Relaxed structures: ScHf2Rh4Zn

Films of ScHf2Rh4Zn with (10-10) faces were cut to different thicknesses. Each has the bulk's composition, and bare surfaces. Indices refer to the conventional cell of the ordered crystal (R-3m). On the cubic axes of the simpler crystal in which Sc and Zn aren't told apart, (10-10) is of the type {211}. The in-plane lattice was held at the bulk's, and all atoms relaxed.

ScHf2Rh4Zn (R-3m), relaxed in PBEsol:
{"group": "R-3m", "cell": {"a": 4.46, "c": 21.916}, "sites": [["Hf", "6c", 0, 0, 0.2452], ["Rh", "6c", 0, 0, 0.1235], ["Rh", "6c", 0, 0, 0.3744], ["Sc", "3a", 0, 0, 0], ["Zn", "3b", 0, 0, 0.5]]}

The (10-10) surface of ScHf2Rh4Zn (R-3m), 3.9 Å film, relaxed in r2SCAN:
24
Lattice="22.0562 0 0 0 4.4853 0 0 0 15.5755" pbc="T T F"
Sc 7.318 2.243 6.257
Hf 12.712 2.243 6.518
Rh 4.687 2.243 6.645
Rh 10.051 2.243 6.551
Zn 18.437 2.243 6.63
Hf 1.89 2.243 6.701
Rh 15.771 2.243 6.814
Rh 21.28 2.243 6.946
Rh 6.371 0 7.641
Hf 9.253 0 7.739
Rh 11.93 0 7.676
Zn 3.676 0 7.788
Sc 14.704 0 7.788
Hf 20.156 0 7.836
Rh 0.981 0 7.935
Rh 17.479 0 7.9
Rh 8.128 2.243 8.63
Rh 13.637 2.243 8.761
Rh 2.665 2.243 8.931
Hf 5.462 2.243 8.875
Zn 10.971 2.243 8.945
Rh 19.358 2.243 9.025
Hf 16.696 2.243 9.058
Sc 0.034 2.243 9.319

The (10-10) surface of ScHf2Rh4Zn (R-3m), 3.9 Å film, relaxed in PBEsol:
24
Lattice="21.9167 0 0 0 4.4605 0 0 0 15.5755" pbc="T T F"
Sc 7.272 2.23 6.269
Hf 12.643 2.23 6.504
Rh 10.001 2.23 6.577
Zn 18.309 2.23 6.618
Hf 1.879 2.23 6.68
Rh 4.663 2.23 6.665
Rh 15.68 2.23 6.825
Rh 21.151 2.23 6.947
Rh 6.336 0 7.656
Rh 11.861 0 7.666
Zn 3.653 0 7.788
Hf 9.199 0 7.761
Sc 14.611 0 7.788
Hf 20.024 0 7.815
Rh 0.97 0 7.92
Rh 17.361 0 7.91
Rh 8.072 2.23 8.629
Rh 13.542 2.23 8.751
Rh 2.642 2.23 8.911
Hf 5.427 2.23 8.896
Zn 10.913 2.23 8.958
Rh 19.221 2.23 8.998
Hf 16.579 2.23 9.072
Sc 0.033 2.23 9.306

The (10-10) surface of ScHf2Rh4Zn (R-3m), 5.2 Å film, relaxed in r2SCAN:
32
Lattice="22.0562 0 0 0 4.4853 0 0 0 16.8633" pbc="T T F"
Sc 7.363 2.243 6.483
Hf 12.825 2.243 6.52
Rh 10.107 2.243 6.636
Rh 15.696 2.243 6.637
Zn 18.411 2.243 6.651
Hf 2.019 2.243 6.81
Rh 4.722 2.243 6.773
Rh 21.358 2.243 6.865
Sc 14.85 0 7.528
Rh 12.032 0 7.609
Zn 3.781 0 7.68
Hf 9.302 0 7.716
Rh 6.506 0 7.782
Rh 17.564 0 7.768
Hf 20.204 0 7.789
Rh 1.06 0 7.913
Rh 13.644 2.243 8.95
Hf 5.402 2.243 9.147
Rh 8.198 2.243 9.081
Hf 16.556 2.243 9.074
Rh 19.196 2.243 9.095
Zn 10.923 2.243 9.184
Rh 2.672 2.243 9.255
Sc 21.91 2.243 9.335
Rh 15.402 0 9.998
Rh 9.982 0 10.09
Hf 12.685 0 10.053
Rh 4.597 0 10.227
Zn 18.349 0 10.212
Rh 21.064 0 10.226
Hf 1.879 0 10.343
Sc 7.341 0 10.381

The (10-10) surface of ScHf2Rh4Zn (R-3m), 5.2 Å film, relaxed in PBEsol:
32
Lattice="21.9167 0 0 0 4.4605 0 0 0 16.8633" pbc="T T F"
Sc 7.314 2.23 6.488
Hf 12.748 2.23 6.531
Rh 10.058 2.23 6.655
Rh 15.605 2.23 6.67
Zn 18.29 2.23 6.652
Hf 2.007 2.23 6.794
Rh 4.705 2.23 6.785
Rh 21.236 2.23 6.868
Sc 14.743 0 7.548
Rh 11.948 0 7.629
Zn 3.746 0 7.68
Hf 9.231 0 7.711
Rh 6.453 0 7.789
Rh 17.432 0 7.779
Hf 20.07 0 7.772
Rh 1.047 0 7.906
Rh 13.564 2.23 8.958
Rh 8.158 2.23 9.074
Hf 16.458 2.23 9.091
Rh 19.095 2.23 9.084
Rh 2.663 2.23 9.234
Hf 5.38 2.23 9.152
Zn 10.865 2.23 9.183
Sc 21.785 2.23 9.315
Rh 15.292 0 9.995
Rh 9.906 0 10.078
Hf 12.604 0 10.069
Rh 4.553 0 10.209
Zn 18.237 0 10.212
Rh 20.923 0 10.194
Hf 1.863 0 10.333
Sc 7.298 0 10.375

The (10-10) surface of ScHf2Rh4Zn (R-3m), 6.4 Å film, relaxed in r2SCAN:
40
Lattice="22.0562 0 0 0 4.4853 0 0 0 18.151" pbc="T T F"
Sc 7.342 2.243 6.419
Hf 12.825 2.243 6.619
Zn 18.371 2.243 6.574
Hf 2.041 2.243 6.666
Rh 4.683 2.243 6.709
Rh 15.572 2.243 6.669
Rh 21.195 2.243 6.707
Rh 9.997 2.243 6.757
Zn 3.765 0 7.727
Rh 12.034 0 7.745
Sc 14.831 0 7.654
Hf 20.196 0 7.664
Rh 1.049 0 7.797
Rh 6.473 0 7.774
Hf 9.261 0 7.848
Rh 17.575 0 7.779
Hf 16.659 2.243 9.047
Sc 0 2.243 9.076
Rh 2.708 2.243 9.083
Hf 5.397 2.243 9.104
Rh 8.222 2.243 9.1
Zn 11.028 2.243 9.076
Rh 13.834 2.243 9.051
Rh 19.349 2.243 9.068
Hf 12.795 0 10.303
Rh 4.481 0 10.372
Rh 10.022 0 10.406
Rh 15.584 0 10.377
Zn 18.291 0 10.424
Rh 21.007 0 10.354
Hf 1.86 0 10.487
Sc 7.225 0 10.497
Rh 0.861 2.243 11.444
Rh 12.059 2.243 11.394
Rh 17.373 2.243 11.442
Rh 6.484 2.243 11.482
Hf 9.232 2.243 11.532
Hf 20.016 2.243 11.485
Zn 3.686 2.243 11.577
Sc 14.714 2.243 11.732

The (10-10) surface of ScHf2Rh4Zn (R-3m), 6.4 Å film, relaxed in PBEsol:
40
Lattice="21.9167 0 0 0 4.4605 0 0 0 18.151" pbc="T T F"
Sc 7.303 2.23 6.426
Hf 12.747 2.23 6.622
Zn 18.252 2.23 6.584
Hf 2.021 2.23 6.666
Rh 4.664 2.23 6.716
Rh 15.484 2.23 6.69
Rh 21.081 2.23 6.722
Rh 9.955 2.23 6.763
Zn 3.738 0 7.733
Sc 14.73 0 7.673
Hf 20.067 0 7.672
Rh 1.036 0 7.805
Rh 6.432 0 7.773
Hf 9.204 0 7.849
Rh 11.954 0 7.754
Rh 17.45 0 7.787
Sc 0 2.23 9.076
Rh 2.691 2.23 9.079
Hf 5.37 2.23 9.1
Rh 8.176 2.23 9.094
Zn 10.958 2.23 9.076
Rh 13.741 2.23 9.057
Hf 16.546 2.23 9.051
Rh 19.226 2.23 9.072
Hf 12.712 0 10.302
Rh 20.881 0 10.346
Rh 4.466 0 10.364
Rh 9.963 0 10.397
Rh 15.485 0 10.378
Zn 18.178 0 10.418
Hf 1.849 0 10.479
Sc 7.186 0 10.478
Rh 0.836 2.23 11.429
Rh 11.962 2.23 11.388
Rh 17.253 2.23 11.435
Rh 6.433 2.23 11.461
Hf 9.17 2.23 11.529
Hf 19.895 2.23 11.485
Zn 3.665 2.23 11.567
Sc 14.614 2.23 11.725
